Relaxed structures: MgY2Ag5

In MgY2Ag5, one Y atom in 8 was replaced by Zr, La or Gd. All runs used one cell of 32 atoms, in which the atoms and the lattice relaxed.

MgY2Ag5 (I4/mmm), relaxed in PBEsol:
{"group": "I4/mmm", "cell": {"a": 4.92, "c": 13.301}, "sites": [["Ag", "2b", 0, 0, 0.5], ["Ag", "8g", 0, 0.5, 0.1107], ["Mg", "2a", 0, 0, 0], ["Y", "4e", 0, 0, 0.2593]]}

Zr substituting for Y in MgY2Ag5 (I4/mmm), 1 in 8, relaxed in PBEsol:
{"group": "I4mm", "cell": {"a": 6.911, "c": 26.651}, "sites": [["Ag", "2a", 0, 0, 0.001], ["Ag", "2a", 0, 0, 0.4966], ["Ag", "4b", 0, 0.5, 0.2506], ["Ag", "8c", 0.2413, 0.2413, 0.9428], ["Ag", "8c", 0.242, 0.242, 0.8069], ["Ag", "8c", 0.2468, 0.2468, 0.1953], ["Ag", "8c", 0.2476, 0.2476, 0.5547], ["Mg", "2a", 0, 0, 0.2534], ["Mg", "2a", 0, 0, 0.7495], ["Mg", "4b", 0, 0.5, 0.4994], ["Y", "2a", 0, 0, 0.1206], ["Y", "2a", 0, 0, 0.3805], ["Y", "2a", 0, 0, 0.621], ["Y", "4b", 0, 0.5, 0.1294], ["Y", "4b", 0, 0.5, 0.3707], ["Zr", "2a", 0, 0, 0.8785]]}

Zr substituting for Y in MgY2Ag5 (I4/mmm), 1 in 8, relaxed in r2SCAN:
{"group": "I4mm", "cell": {"a": 6.997, "c": 26.861}, "sites": [["Ag", "2a", 0, 0, 0.0012], ["Ag", "2a", 0, 0, 0.4964], ["Ag", "4b", 0, 0.5, 0.2506], ["Ag", "8c", 0.2404, 0.2404, 0.9427], ["Ag", "8c", 0.2424, 0.2424, 0.8069], ["Ag", "8c", 0.2471, 0.2471, 0.1955], ["Ag", "8c", 0.2474, 0.2474, 0.5546], ["Mg", "2a", 0, 0, 0.2535], ["Mg", "2a", 0, 0, 0.75], ["Mg", "4b", 0, 0.5, 0.4993], ["Y", "2a", 0, 0, 0.1208], ["Y", "2a", 0, 0, 0.3806], ["Y", "2a", 0, 0, 0.6213], ["Y", "4b", 0, 0.5, 0.1292], ["Y", "4b", 0, 0.5, 0.3706], ["Zr", "2a", 0, 0, 0.8782]]}

La substituting for Y in MgY2Ag5 (I4/mmm), 1 in 8, relaxed in PBEsol:
{"group": "I4mm", "cell": {"a": 6.954, "c": 26.911}, "sites": [["Ag", "2a", 0, 0, 0.0008], ["Ag", "2a", 0, 0, 0.5038], ["Ag", "4b", 0, 0.5, 0.2492], ["Ag", "8c", 0.2423, 0.2423, 0.4468], ["Ag", "8c", 0.2441, 0.2441, 0.3032], ["Ag", "8c", 0.2483, 0.2483, 0.0561], ["Ag", "8c", 0.2488, 0.2488, 0.694], ["La", "2a", 0, 0, 0.8805], ["Mg", "2a", 0, 0, 0.2472], ["Mg", "2a", 0, 0, 0.7494], ["Mg", "4b", 0, 0.5, 0.0004], ["Y", "2a", 0, 0, 0.1209], ["Y", "2a", 0, 0, 0.3787], ["Y", "2a", 0, 0, 0.6201], ["Y", "4b", 0, 0.5, 0.1295], ["Y", "4b", 0, 0.5, 0.3699]]}

La substituting for Y in MgY2Ag5 (I4/mmm), 1 in 8, relaxed in r2SCAN:
{"group": "I4mm", "cell": {"a": 7.05, "c": 27.102}, "sites": [["Ag", "2a", 0, 0, 0.0013], ["Ag", "2a", 0, 0, 0.504], ["Ag", "4b", 0, 0.5, 0.2492], ["Ag", "8c", 0.2412, 0.2412, 0.4469], ["Ag", "8c", 0.2449, 0.2449, 0.3031], ["Ag", "8c", 0.2486, 0.2486, 0.056], ["Ag", "8c", 0.2491, 0.2491, 0.694], ["La", "2a", 0, 0, 0.8812], ["Mg", "2a", 0, 0, 0.2474], ["Mg", "2a", 0, 0, 0.7492], ["Mg", "4b", 0, 0.5, 0.0002], ["Y", "2a", 0, 0, 0.121], ["Y", "2a", 0, 0, 0.3783], ["Y", "2a", 0, 0, 0.6203], ["Y", "4b", 0, 0.5, 0.1295], ["Y", "4b", 0, 0.5, 0.3697]]}

Gd substituting for Y in MgY2Ag5 (I4/mmm), 1 in 8, spin-polarized, relaxed in PBEsol:
{"group": "I4mm", "cell": {"a": 6.954, "c": 26.686}, "sites": [["Ag", "2a", 0, 0, 0.0001], ["Ag", "2a", 0, 0, 0.5008], ["Ag", "4b", 0, 0.5, 0.2499], ["Ag", "8c", 0.2487, 0.2487, 0.4452], ["Ag", "8c", 0.2489, 0.2489, 0.3049], ["Ag", "8c", 0.2495, 0.2495, 0.0555], ["Ag", "8c", 0.2497, 0.2497, 0.6946], ["Gd", "2a", 0, 0, 0.8797], ["Mg", "2a", 0, 0, 0.2495], ["Mg", "2a", 0, 0, 0.7498], ["Mg", "4b", 0, 0.5, 0.0001], ["Y", "2a", 0, 0, 0.1205], ["Y", "2a", 0, 0, 0.3795], ["Y", "2a", 0, 0, 0.6202], ["Y", "4b", 0, 0.5, 0.1297], ["Y", "4b", 0, 0.5, 0.3703]]}

Gd substituting for Y in MgY2Ag5 (I4/mmm), 1 in 8, spin-polarized, relaxed in r2SCAN:
{"group": "I4mm", "cell": {"a": 7.037, "c": 26.932}, "sites": [["Ag", "2a", 0, 0, 0.0002], ["Ag", "2a", 0, 0, 0.5007], ["Ag", "4b", 0, 0.5, 0.2498], ["Ag", "8c", 0.2486, 0.2486, 0.4453], ["Ag", "8c", 0.249, 0.249, 0.3047], ["Ag", "8c", 0.2496, 0.2496, 0.0553], ["Ag", "8c", 0.2499, 0.2499, 0.6946], ["Gd", "2a", 0, 0, 0.8798], ["Mg", "2a", 0, 0, 0.2496], ["Mg", "2a", 0, 0, 0.7498], ["Mg", "4b", 0, 0.5, 0], ["Y", "2a", 0, 0, 0.1206], ["Y", "2a", 0, 0, 0.3795], ["Y", "2a", 0, 0, 0.6203], ["Y", "4b", 0, 0.5, 0.1295], ["Y", "4b", 0, 0.5, 0.3703]]}
